PdCN2 (P63/mmc)

This crystal was modelled from NiCN2 (P63/mmc) by replacing Ni by Pd.

The geometry is from PBEsol (VASP, 520 eV cutoff) under symmetry constraints. Single-point runs followed with the hybrid HSE06 (VASP). Values from the machine-learned potential SevenNet-l3i5 and r2SCAN (VASP) follow a separate relaxation.

Computing times, on virtual CPUs of a shared Intel Xeon server
Method | k-points | One run
PBEsol (VASP) | 10×6×3 | not given
r2SCAN (VASP) | 10×6×3 | not given
MS1 (VASP) | 10×6×3 | not given
HSEsol (VASP) | 5×3×2 | not given
HSE06 (VASP) | 10×6×4 | not given
SevenNet-l3i5 | n/a | 1.1 s on 1 CPU
PBEsol+DMFT (w2dynamics) | 14×14×4 | 4.5 min on 8 CPUs
One run is the wall time to compute the 16-atom cell from scratch, at fixed geometry with those k-points, plus any analysis of its bands, orbitals and charges, which differs between methods. HSE06 (VASP) takes its exact exchange from every second k-point along each axis. DMFT's k-points and times are for primitive cells, which can have fewer atoms, and one run covers its bands and all the iterations of its loop.

The formation energy's elemental references include diamond-cubic C. HSE06 tends to make a metal's bands too wide and its moments too large, so a GGA is often nearer to measurement. The density of states is a broadened average over interpolated bands, and can be 20% or more from the value at the Fermi level itself. A review of the runs doubts the band gap and density of states from PBEsol (VASP), r2SCAN (VASP), MS1 (VASP), HSEsol (VASP) and HSE06 (VASP), as a missing or small moment may come from starting with too little spin, or none.

The crystal is hexagonal (P63/mmc). Its 16-atom cell in extended XYZ format, in Å:
16
Lattice="3.2823 0 0 0 5.6851 0 0 0 9.3487" pbc="T T T"
C 0 1.895 2.337
C 1.641 0.948 7.012
C 1.641 4.737 2.337
C 0 3.79 7.012
N 0 1.895 1.093
N 1.641 0.948 8.255
N 1.641 0.948 5.768
N 0 1.895 3.581
N 1.641 4.738 1.093
N 0 3.79 8.255
N 0 3.79 5.768
N 1.641 4.738 3.581
Pd 0 0 0
Pd 0 0 4.674
Pd 1.641 2.843 0
Pd 1.641 2.843 4.674

At 0 K, SevenNet-l3i5 finds no imaginary vibration in a supercell of 32 atoms. In PBEsol it is unstable against its elements.

Property | PBEsol | HSE06 | SevenNet-l3i5 | r2SCAN
Formation energy (eV/atom) | 0.390 | n/a | 0.401 | 0.374
Volume per atom (Å³) | 10.90 | n/a | 11.76 | 11.23
Bulk modulus (GPa) | n/a | n/a | 127 | n/a
Density of states within 0.4 eV of E_F (states/eV per atom) | 0.33 | 0.13 | n/a | 0.33

It has no band gap in PBEsol, and the states at the Fermi level are mainly Pd d and N p. It has none in HSE06 either. MS1 in the program VASP disagrees on the formation energy, giving 0.529 eV/atom. Dynamical mean-field theory (PBEsol+DMFT in w2dynamics; U = 5.2 eV and J = 0.7 eV on Pd d; a static U of 6 eV on N p) describes the paramagnet at 600 K. Such results depend on U and J, and some true Mott insulators stay metals. The paramagnet is a Fermi liquid. It has a mass enhancement of 1.2 and no large unscreened d moment.